Relaxed structures: VZn3

In VZn3, every V atom was replaced by Ti, Mn, Nb or Mo. Each began in the structure of VZn3, and the atoms and the lattice relaxed within its symmetry.

MnZn3 (Pm-3m), spin-polarized, not the ground state, relaxed in PBE:
{"group": "Pm-3m", "cell": {"a": 3.811}, "sites": [["Mn", "1a", 0, 0, 0], ["Zn", "3c", 0, 0.5, 0.5]]}

MoZn3 (Pm-3m), relaxed in PBE:
{"group": "Pm-3m", "cell": {"a": 3.863}, "sites": [["Mo", "1a", 0, 0, 0], ["Zn", "3c", 0, 0.5, 0.5]]}

TiZn3 (Pm-3m), held on the lattice of VZn3, spin-polarized, relaxed in PBE:
{"group": "Pm-3m", "cell": {"a": 3.824}, "sites": [["Ti", "1a", 0, 0, 0], ["Zn", "3c", 0, 0.5, 0.5]]}
